Tetragonal HoCuMnSn2 from first principles

The starting structure is that of PrCu2Sn2 (P4/nmm), with Pr replaced by Ho, and the Cu on one of its sites replaced by Mn.

VASP relaxed the atoms and the lattice in PBE, with PBE PAW potentials (Mn_pv, Cu, Sn_d, Ho_3), a 520 eV cutoff, Gaussian smearing of 0.1 eV and 6×6×3 k-points along the computed cell's own vectors. The spins are collinear and spin–orbit coupling is left out, so no moment has an orbital part. An atom's moment is the part within a sphere round it, so the atoms' moments needn't add up to the cell's. In a test, such moments on V to Ni lay typically 0.2 to 0.4 μB from measured ordered moments. In a test, a search of spin orders like the one below ended with antiparallel spins for three in four known antiferromagnets, and with parallel ones for seven in eight ferromagnets.

Computing times, on virtual CPUs of a shared Intel Xeon server
Method | k-points | Work | Runs | Total CPU time
PBE (VASP) | 6×6×3 | 1 cell of 10 atoms, relaxed | 10 | 2.8 h
A total includes any relaxation, mostly from another method's geometry, and further runs for band edges, spin states, other properties or references, whose cells and meshes can differ.

The 4f electrons of Ho are frozen in the core, as in Ho³⁺, so no computed moment includes theirs. By Hund's rules the free ion has 10 μB, from spin and orbit together, and a crystal's field can lower that. The PBE formation energy is against the pure elements, each relaxed by the same method, and has no fitted corrections. In a test on known compounds, such values lay typically 0.05 eV per atom from measured enthalpies, and over 0.18 in one case of ten. It doesn't show whether the crystal is stable against other compounds.

The crystal is tetragonal (P4/nmm). Its 10-atom cell in JSON:
{"lattice_angstrom": [[4.3284, 0.0, 0.0], [0.0, 4.3284, 0.0], [0.0, 0.0, 11.2597]], "species": ["Mn", "Mn", "Cu", "Cu", "Sn", "Sn", "Sn", "Sn", "Ho", "Ho"], "fractional": [[0.0, 0.0, 0.0], [0.5, 0.5, 0.0], [0.0, 0.5, 0.6375], [0.5, 0.0, 0.3625], [0.0, 0.0, 0.5], [0.5, 0.5, 0.5], [0.0, 0.5, 0.8586], [0.5, 0.0, 0.1414], [0.0, 0.5, 0.2525], [0.5, 0.0, 0.7475]]}

Spin moments in μB, without the 4f electrons of Ho, in the same order of atoms:
PBE: 3.41 −3.41 0.00 0.00 0.00 0.00 0.00 0.00 0.00 0.00

Net spin moment of the 10-atom cell, without the 4f electrons of Ho: PBE gives 0.00 μB
Formation energy: PBE gives −0.234 eV/atom
Volume: PBE gives 21.10 Å³ per atom

In PBE the state given has antiparallel spins that cancel, and no gap or one of under 0.1 eV. Its spins started with sizes of 4 μB on Mn. The crystal was first relaxed from a start with parallel spins, and two other patterns of signs were then tried at that geometry. The lower lay 75 meV per atom of Mn below the first state, so it was relaxed in its turn and is the one given. The first had parallel spins, with a net moment of 6.42 μB for this cell. An order that wasn't tried may lie lower. The relaxation kept the symmetry of the atoms and their starting spins. Any distortions of under 0.02 Å were then averaged out.